Relaxed structures: YN

Films of YN with (110) faces were cut to different thicknesses. Each has the bulk's composition, and bare surfaces. The in-plane lattice was held at the bulk's, and all atoms relaxed.

The (110) surface of YN (Fm-3m), 3.5 Å film, relaxed in PBE (Quantum ESPRESSO):
4
Lattice="4.9057 0 0 0 3.4688 0 0 0 14.7311" pbc="T T F"
Y 2.453 1.734 6.647
N 0 1.734 6.796
N 2.453 0 7.935
Y 0 0 8.084

The (110) surface of YN (Fm-3m), 6.9 Å film, relaxed in PBE (Quantum ESPRESSO):
8
Lattice="4.9057 0 0 0 3.4688 0 0 0 18.1934" pbc="T T F"
Y 2.453 1.734 6.603
N 0 1.734 6.712
N 2.453 0 8.023
Y 0 0 8.108
Y 2.453 1.734 10.085
N 0 1.734 10.17
N 2.453 0 11.482
Y 0 0 11.59

The (110) surface of YN (Fm-3m), 8.7 Å film, relaxed in PBE (Quantum ESPRESSO):
10
Lattice="4.9057 0 0 0 3.4688 0 0 0 19.9246" pbc="T T F"
Y 2.453 1.734 6.607
N 0 1.734 6.664
N 2.453 0 8.133
Y 0 0 8.16
N 0 1.734 9.962
Y 2.453 1.734 9.962
Y 0 0 11.765
N 2.453 0 11.791
N 0 1.734 13.26
Y 2.453 1.734 13.317
